Computed properties of NbW3Te8 (P-6m2)

This crystal was modelled from NbW3S8 (P-6m2; itself made from WS2 by substitution) by replacing S by Te.

The geometry is from rev-vdW-DF2 (VASP, 450 eV cutoff) under symmetry constraints.

Computing times, on virtual CPUs of a shared server
Method | k-points | One run
rev-vdW-DF2 (VASP) | 10×10×1 | not given
SCAN (GPAW) | 10×10×1 | 9.7 min on 6 CPUs
One run is the wall time to compute the 12-atom cell from scratch, at fixed geometry with those k-points, plus any analysis of its bands, orbitals and charges, which differs between methods.

The density of states is a broadened average over interpolated bands, and can be 20% or more from the value at the Fermi level itself. The orbitals' densities at the program's own Fermi level add up to more than the rev-vdW-DF2 density of states. Two such values in three are over 10% too low, and some by half.

The crystal is hexagonal, P-6m2 (No. 187), with a = 3.566 Å, c = 28.068 Å. Its sites are Te 2h (1/3, 2/3, 0.1857), 2g (0, 0, 0.0645), 2h (1/3, 2/3, 0.3147), 2g (0, 0, 0.4329); Nb 1d (1/3, 2/3, 1/2); W 1c (1/3, 2/3, 0), 2g (0, 0, 0.2502).

Property | rev-vdW-DF2
Formation energy (eV/atom) | −0.142
Volume per atom (Å³) | 25.76
Density of states within 0.4 eV of E_F (states/eV per atom) | 0.28

It has no band gap in rev-vdW-DF2, and the states at the Fermi level are mainly Nb d and Te p.